Relaxed structures: CoAl

Biaxial strain was applied to CoAl in the (111) plane. Positive strain is tensile. The atoms and the rest of the lattice relaxed, so that the only stress is the imposed one.

CoAl (P213), +1.5% biaxial strain in the (111) plane, relaxed in PBEsol (VASP):
{"group": "R3", "cell": {"a": 6.523, "c": 7.776}, "sites": [["Al", "3a", 0, 0, 0.1583], ["Al", "9b", 0.0404, 0.2711, 0.6142], ["Co", "3a", 0, 0, 0.856], ["Co", "9b", 0.0913, 0.6912, 0.0477]]}

CoAl (P213), +3% biaxial strain in the (111) plane, relaxed in PBEsol (VASP):
{"group": "R3", "cell": {"a": 6.62, "c": 7.685}, "sites": [["Al", "3a", 0, 0, 0.161], ["Al", "9b", 0.0391, 0.2714, 0.6137], ["Co", "3a", 0, 0, 0.8556], ["Co", "9b", 0.0864, 0.6909, 0.0475]]}

CoAl (P213), +4.5% biaxial strain in the (111) plane, relaxed in PBEsol (VASP):
{"group": "R3", "cell": {"a": 6.716, "c": 7.597}, "sites": [["Al", "3a", 0, 0, 0.164], ["Al", "9b", 0.0377, 0.2714, 0.6129], ["Co", "3a", 0, 0, 0.8551], ["Co", "9b", 0.0811, 0.6906, 0.0474]]}

CoAl (P213), +4.5% biaxial strain in the (111) plane, other dimensions held, relaxed in PBEsol (VASP):
{"group": "R3", "cell": {"a": 6.716, "c": 7.871}, "sites": [["Al", "3a", 0, 0, 0.161], ["Al", "9b", 0.0397, 0.2714, 0.6134], ["Co", "3a", 0, 0, 0.8569], ["Co", "9b", 0.086, 0.6894, 0.0473]]}
